Computed properties of Cs2NaWF6 (Fm-3m)

The starting structure is a calculated one from the Alexandria database (agm004474722).

Method
The geometry is from r2SCAN (our DFT code, 500 eV cutoff) under symmetry constraints. Values from PBEsol (our DFT code), r2SCAN+D3(BJ)+SOC (our DFT code) and the machine-learned potential PET-MAD-S 1.6 follow a separate relaxation.

Computing times, on virtual CPUs of a shared Intel Xeon server
Method | k-points | One run
r2SCAN (our DFT code) | 6×6×6 | 72 s on 1 CPU
PBEsol (our DFT code) | 6×6×6 | 32 s on 1 CPU
r2SCAN-L (VASP) | 6×6×6 | not given
r2SCAN+D3(BJ)+SOC (our DFT code) | 6×6×6 | 2.4 min on 1 CPU
PET-MAD-S 1.6 | n/a | under 1 s on 1 CPU
One run is the wall time to compute the 10-atom cell from scratch, at fixed geometry with those k-points, plus any analysis of its bands, orbitals and charges, which differs between methods.

The density of states is a broadened average over interpolated bands, and can be 20% or more from the value at the Fermi level itself.

Structure
{"space_group": "Fm-3m (No. 225)", "abc_angstrom": [8.815, 8.815, 8.815], "angles": [90, 90, 90], "sites": [["F", "24e", 0, 0, 0.2654], ["Na", "4a", 0, 0, 0], ["Cs", "8c", 0.25, 0.25, 0.25], ["W", "4b", 0, 0, 0.5]]}

Stability
At 0 K, r2SCAN finds no imaginary vibration at the zone centre, though PBEsol finds almost no stiffness against one strain.

Properties
Method | Formation energy (eV/atom) | Volume per atom (Å³) | Density of states at E_F (states/eV per atom) | Highest phonon at Γ (cm⁻¹)
r2SCAN | −2.585 | 17.13 | 1.63 | 518
PBEsol | −2.374 | 16.93 | 1.61 | 519
r2SCAN+D3(BJ)+SOC | −2.643 | 16.90 | 1.07 | n/a
PET-MAD-S 1.6 | −2.642 | 16.90 | n/a | n/a

It has no band gap in r2SCAN, and the states at the Fermi level are mainly W d. The hybrid HSE06 in our DFT code has no result, as its electronic state failed the program's own checks. The hybrid HSE06 in the program VASP has no result, as it failed a test of convergence.